Trigonal Mn2FeCoNi2 from first principles

Mn2FeCoNi2 was built from Mn2FePtNi2 (Cm; itself made from NiMn by substitution) by replacing Pt by Co.

How was it computed?
We optimised the atoms and lattice with plane-wave r2SCAN in VASP, keeping the symmetry. We then ran LDA+SOC (VASP) on the result. For comparison we relaxed it with PBEsol (VASP).

Computing times, on virtual CPUs of a shared Intel Xeon server
Method | k-points | One run
r2SCAN (VASP) | 10×10×7 | not given
PBEsol (VASP) | 10×10×7 | not given
LDA+SOC (VASP) | 10×10×7 | not given
RPA@PBEsol (VASP) | n/a | not given
PBEsol+DMFT (w2dynamics) | 14×14×10 | 18 min on 16 CPUs
One run is the wall time to compute the 6-atom cell from scratch, at fixed geometry with those k-points, plus any analysis of its bands, orbitals and charges, which differs between methods. The RPA's time for a cell covers about twenty starts of its program, on the primitive cell and several k-meshes, which count as one run. DMFT's k-points and times are for primitive cells, which can have fewer atoms, and one run covers its bands and all the iterations of its loop.

r2SCAN tends to overstate a metal's moments. The formation energy's elemental references include antiferromagnetic fcc Mn. The density of states is a broadened average over interpolated bands, and can be 20% or more from the value at the Fermi level itself. Bulk Mn2FeCoNi2 was computed with parallel spins. At its relaxed geometry under PBEsol, the lower of two antiparallel starts ends within 15 meV per magnetic atom, so the true order is left open.

Where are the atoms?
The crystal is trigonal (P3m1). Its primitive cell in extended XYZ format, in Å:
6
Lattice="3.4903 -2.0152 0.0221 3.4903 2.0152 0.0221 -0.0323 0 5.0996" pbc="T T T"
Mn 0 0 0.006
Mn 4.632 0 3.434
Fe 4.648 0 0.948
Ni -0.016 0 2.574
Ni 2.3 0 4.21
Co 2.316 0 1.665

What is known of its stability?
At 0 K, the machine-learned potential PET-OMat-S finds no imaginary vibration in a supercell of 48 atoms. The RPA's numerical error is about 5 meV per atom in a crystal with a clear gap and 15 in one without (40 in a magnetic metal), or at times three times that, so it doesn't resolve smaller differences. Its formation energies count from magnetic elements whose own energies can be 0.1 to 0.2 eV per atom off. In RPA@PBEsol (VASP), at the r2SCAN geometry and so with some strain energy, this crystal's formation energy from the elements is −0.014 eV/atom.

What does the calculation predict?
Property | r2SCAN | PBEsol | LDA+SOC
Formation energy (eV/atom) | −0.085 | 0.122 | n/a
Spin moment per atom (μB) | 2.25 | 1.93 | 1.94
Volume per atom (Å³) | 11.96 | 11.27 | n/a
Density of states at E_F (states/eV per atom) | 0.66 | 1.45 | 1.56

It has no band gap in r2SCAN, and the states at the Fermi level are mainly Co d and Ni d. Dynamical mean-field theory (PBEsol+DMFT in w2dynamics; U = 7.3 eV and J = 0.88 eV on Co d; U = 6.6 eV and J = 0.82 eV on Fe d; U = 6 eV and J = 0.76 eV on Mn d; U = 8.5 eV and J = 0.93 eV on Ni d) describes the paramagnet at 600 K. Such results depend on U and J. The paramagnet is a bad metal, in which d electrons of Mn and Fe scatter too strongly to form quasiparticles, so it has no mass enhancement. It has unscreened d moments of up to 3.5 μB.